Relaxed structures: Nb3Al

In Nb3Al, one Nb atom in 24 was replaced by Sc, Cr or Pb. All runs used one cell of 32 atoms, in which the atoms and the lattice relaxed.

Sc substituting for Nb in Nb3Al (Pm-3n), 1 in 24, relaxed in r2SCAN:
{"group": "I-4m2", "cell": {"a": 10.374, "c": 10.451}, "sites": [["Al", "8i", 0, 0.2509, 0.8707], ["Al", "8i", 0, 0.2524, 0.3789], ["Nb", "2b", 0, 0, 0.5], ["Nb", "2c", 0, 0.5, 0.25], ["Nb", "2d", 0, 0.5, 0.75], ["Nb", "4e", 0, 0, 0.2637], ["Nb", "4f", 0, 0.5, 0.5067], ["Nb", "16j", 0.1207, 0.2535, 0.1304], ["Nb", "16j", 0.1288, 0.251, 0.6236], ["Sc", "2a", 0, 0, 0]]}

Sc substituting for Nb in Nb3Al (Pm-3n), 1 in 24, relaxed in PBEsol:
{"group": "I-4m2", "cell": {"a": 10.289, "c": 10.368}, "sites": [["Al", "8i", 0, 0.2513, 0.8718], ["Al", "8i", 0, 0.2516, 0.378], ["Nb", "2b", 0, 0, 0.5], ["Nb", "2c", 0, 0.5, 0.25], ["Nb", "2d", 0, 0.5, 0.75], ["Nb", "4e", 0, 0, 0.2611], ["Nb", "4f", 0, 0.5, 0.5044], ["Nb", "16j", 0.1218, 0.2531, 0.1301], ["Nb", "16j", 0.127, 0.2511, 0.6236], ["Sc", "2a", 0, 0, 0]]}

Sc substituting for Nb in Nb3Al (Pm-3n), 1 in 24, relaxed in HSE06:
{"group": "I-4m2", "cell": {"a": 10.343, "c": 10.427}, "sites": [["Al", "8i", 0, 0.2505, 0.8691], ["Al", "8i", 0, 0.2535, 0.3799], ["Nb", "2b", 0, 0, 0.5], ["Nb", "2c", 0, 0.5, 0.25], ["Nb", "2d", 0, 0.5, 0.75], ["Nb", "4e", 0, 0, 0.2667], ["Nb", "4f", 0, 0.5, 0.5103], ["Nb", "16j", 0.1188, 0.2543, 0.1312], ["Nb", "16j", 0.131, 0.2509, 0.6233], ["Sc", "2a", 0, 0, 0]]}

Cr substituting for Nb in Nb3Al (Pm-3n), 1 in 24, spin-polarized, relaxed in r2SCAN:
{"group": "I-4m2", "cell": {"a": 10.335, "c": 10.382}, "sites": [["Al", "8i", 0, 0.2466, 0.8726], ["Al", "8i", 0, 0.2515, 0.3772], ["Cr", "2a", 0, 0, 0], ["Nb", "2b", 0, 0, 0.5], ["Nb", "2c", 0, 0.5, 0.25], ["Nb", "2d", 0, 0.5, 0.75], ["Nb", "4e", 0, 0, 0.2562], ["Nb", "4f", 0, 0.5, 0.508], ["Nb", "16j", 0.1211, 0.2513, 0.1264], ["Nb", "16j", 0.1287, 0.2498, 0.6251]]}

Cr substituting for Nb in Nb3Al (Pm-3n), 1 in 24, spin-polarized, relaxed in PBEsol:
{"group": "I-4m2", "cell": {"a": 10.252, "c": 10.237}, "sites": [["Al", "8i", 0, 0.2478, 0.8764], ["Al", "8i", 0, 0.2489, 0.3743], ["Cr", "2a", 0, 0, 0], ["Nb", "2b", 0, 0, 0.5], ["Nb", "2c", 0, 0.5, 0.25], ["Nb", "2d", 0, 0.5, 0.75], ["Nb", "4e", 0, 0, 0.2393], ["Nb", "4f", 0, 0.5, 0.5006], ["Nb", "16j", 0.1243, 0.249, 0.626], ["Nb", "16j", 0.125, 0.2493, 0.1237]]}

Cr substituting for Nb in Nb3Al (Pm-3n), 1 in 24, spin-polarized, relaxed in HSE06:
{"group": "I-4m2", "cell": {"a": 10.313, "c": 10.357}, "sites": [["Al", "8i", 0, 0.2469, 0.8707], ["Al", "8i", 0, 0.2528, 0.3785], ["Cr", "2a", 0, 0, 0], ["Nb", "2b", 0, 0, 0.5], ["Nb", "2c", 0, 0.5, 0.25], ["Nb", "2d", 0, 0.5, 0.75], ["Nb", "4e", 0, 0, 0.2618], ["Nb", "4f", 0, 0.5, 0.5116], ["Nb", "16j", 0.1194, 0.2527, 0.1282], ["Nb", "16j", 0.1313, 0.2498, 0.6247]]}

Pb substituting for Nb in Nb3Al (Pm-3n), 1 in 24, relaxed in r2SCAN:
{"group": "I-4m2", "cell": {"a": 10.396, "c": 10.448}, "sites": [["Al", "8i", 0, 0.2519, 0.3773], ["Al", "8i", 0, 0.2569, 0.8672], ["Nb", "2b", 0, 0, 0.5], ["Nb", "2c", 0, 0.5, 0.25], ["Nb", "2d", 0, 0.5, 0.75], ["Nb", "4e", 0, 0, 0.2654], ["Nb", "4f", 0, 0.5, 0.5049], ["Nb", "16j", 0.1241, 0.2541, 0.1303], ["Nb", "16j", 0.1292, 0.2498, 0.6245], ["Pb", "2a", 0, 0, 0]]}

Pb substituting for Nb in Nb3Al (Pm-3n), 1 in 24, relaxed in PBEsol:
{"group": "I-4m2", "cell": {"a": 10.312, "c": 10.383}, "sites": [["Al", "8i", 0, 0.2514, 0.3771], ["Al", "8i", 0, 0.2571, 0.8679], ["Nb", "2b", 0, 0, 0.5], ["Nb", "2c", 0, 0.5, 0.25], ["Nb", "2d", 0, 0.5, 0.75], ["Nb", "4e", 0, 0, 0.2647], ["Nb", "4f", 0, 0.5, 0.5038], ["Nb", "16j", 0.1242, 0.254, 0.13], ["Nb", "16j", 0.1279, 0.2498, 0.6247], ["Pb", "2a", 0, 0, 0]]}

Pb substituting for Nb in Nb3Al (Pm-3n), 1 in 24, relaxed in HSE06:
{"group": "I-4m2", "cell": {"a": 10.374, "c": 10.389}, "sites": [["Al", "8i", 0, 0.2528, 0.3772], ["Al", "8i", 0, 0.2567, 0.8656], ["Nb", "2b", 0, 0, 0.5], ["Nb", "2c", 0, 0.5, 0.25], ["Nb", "2d", 0, 0.5, 0.75], ["Nb", "4e", 0, 0, 0.267], ["Nb", "4f", 0, 0.5, 0.5072], ["Nb", "16j", 0.124, 0.2543, 0.1308], ["Nb", "16j", 0.1313, 0.25, 0.6237], ["Pb", "2a", 0, 0, 0]]}
